Relaxed structures: TaTiPd2Si4

Hydrostatic pressure was applied to TaTiPd2Si4. The atoms and the lattice relaxed at each pressure.

TaTiPd2Si4 (Pm), relaxed in PBE:
{"group": "Pm", "cell": {"a": 4.811, "b": 3.632, "c": 7.027, "beta": 91.49}, "sites": [["Pd", "1b", 0.1573, 0.5, 0.1641], ["Pd", "1b", 0.344, 0.5, 0.673], ["Si", "1a", 0.1556, 0, 0.4458], ["Si", "1a", 0.346, 0, 0.9439], ["Si", "1b", 0.6661, 0.5, 0.0548], ["Si", "1b", 0.835, 0.5, 0.5639], ["Ta", "1a", 0.6489, 0, 0.3242], ["Ti", "1a", 0.8471, 0, 0.8302]]}

TaTiPd2Si4 (Pm), at 2.5 GPa, relaxed in PBE:
{"group": "Pm", "cell": {"a": 4.781, "b": 3.642, "c": 6.921, "beta": 91.5}, "sites": [["Pd", "1b", 0.1545, 0.5, 0.1669], ["Pd", "1b", 0.3467, 0.5, 0.6765], ["Si", "1a", 0.1576, 0, 0.448], ["Si", "1a", 0.3437, 0, 0.9459], ["Si", "1b", 0.6644, 0.5, 0.0512], ["Si", "1b", 0.8365, 0.5, 0.5618], ["Ta", "1a", 0.6494, 0, 0.322], ["Ti", "1a", 0.8472, 0, 0.8277]]}

TaTiPd2Si4 (Pm), at 5 GPa, relaxed in PBE:
{"group": "Pm", "cell": {"a": 4.75, "b": 3.661, "c": 6.804, "beta": 91.46}, "sites": [["Pd", "1b", 0.1512, 0.5, 0.1705], ["Pd", "1b", 0.3498, 0.5, 0.6803], ["Si", "1a", 0.1602, 0, 0.4506], ["Si", "1a", 0.3407, 0, 0.9485], ["Si", "1b", 0.6621, 0.5, 0.047], ["Si", "1b", 0.8384, 0.5, 0.5589], ["Ta", "1a", 0.6502, 0, 0.3193], ["Ti", "1a", 0.8474, 0, 0.8248]]}

TaTiPd2Si4 (Pm), at 10 GPa, relaxed in PBE:
{"group": "Pm", "cell": {"a": 4.698, "b": 3.702, "c": 6.586, "beta": 91.08}, "sites": [["Pd", "1b", 0.1444, 0.5, 0.1776], ["Pd", "1b", 0.356, 0.5, 0.6851], ["Si", "1a", 0.1641, 0, 0.456], ["Si", "1a", 0.3352, 0, 0.9533], ["Si", "1b", 0.6576, 0.5, 0.0401], ["Si", "1b", 0.8431, 0.5, 0.5531], ["Ta", "1a", 0.6515, 0, 0.3148], ["Ti", "1a", 0.8481, 0, 0.82]]}
